Crystal record: Hf4ZrS6Se4 (P3m1)

The starting structure is that of HfS2 (P-3m1), with 2/5 of the S replaced by Se and 1/5 of the Hf replaced by Zr in one ordered arrangement.

The geometry is from HSE06+D3 (VASP, 450 eV cutoff) under symmetry constraints. Values from r2SCAN+D3(BJ) (VASP) and the machine-learned potential PET-OMat-S+D3(BJ) follow a separate relaxation.

Computing times, on virtual CPUs of a shared Intel Xeon server
Method | k-points | One run
HSE06+D3 (VASP) | 4×4×1 | 5.6 min on 16 CPUs
r2SCAN+D3(BJ) (VASP) | 9×9×1 | 3.9 min on 2 CPUs
r2SCAN (VASP) | 9×9×1 | 38 min on 1 CPU
TPSSh (VASP) | 4×4×1 | 4.6 min on 12 CPUs
PET-OMat-S+D3(BJ) | n/a | under 1 s on 1 CPU
One run is the wall time to compute the 15-atom cell from scratch, at fixed geometry with those k-points, plus any analysis of its bands, orbitals and charges, which differs between methods. Semilocal runs correct the energies, forces and stresses of HSE06+D3 (VASP) and TPSSh (VASP) for a coarse k-mesh, and a single run's time leaves them out.

The formation energy's elemental references include the S8 molecule. HSE06+D3 (VASP): In tests on layered crystals, this functional mostly had a layer's own lattice within 1%, but put the layers 2 to 3% too far apart. The HSE06+D3 k-mesh is coarse, which can put its gap about 0.05 eV off.

The crystal is trigonal (P3m1). Its primitive cell in POSCAR format:
Hf4ZrS6Se4
1.0
3.6723 0 0
-1.8362 3.1803 0
0 0 30.782
S Se Zr Hf
6 4 1 4
Direct
0.6667 0.3333 0.3535
0.3333 0.6667 0.2501
0.3333 0.6667 0.445
0.3333 0.6667 0.6466
0.6667 0.3333 0.9501
0.3333 0.6667 0.8478
0.6667 0.3333 0.153
0.3333 0.6667 0.0489
0.6667 0.3333 0.5495
0.6667 0.3333 0.7508
0 0 0.9959
0 0 0.2051
0 0 0.3993
0 0 0.6016
0 0 0.8029

Property | Method and value
Band gap (eV) | HSE06+D3 gives 1.26, r2SCAN+D3(BJ) gives 0.86
Formation energy (eV/atom) | r2SCAN+D3(BJ) gives −1.759, PET-OMat-S+D3(BJ) gives −1.555
Volume per atom (Å³) | HSE06+D3 gives 23.97, r2SCAN+D3(BJ) gives 23.42, PET-OMat-S+D3(BJ) gives 22.67
Bulk modulus (GPa) | PET-OMat-S+D3(BJ) gives 41

In HSE06+D3 the gap is indirect; the valence edge is mainly Se p and S p; the conduction edge is mainly Zr d. Rev-vdW-DF2 in the program VASP disagrees on the band gap, giving 0.44 eV. PBEsol in the program GPAW disagrees on the band gap, giving 0.49 eV.

At 0 K, PET-OMat-S+D3(BJ) finds no imaginary vibration in a supercell of 60 atoms.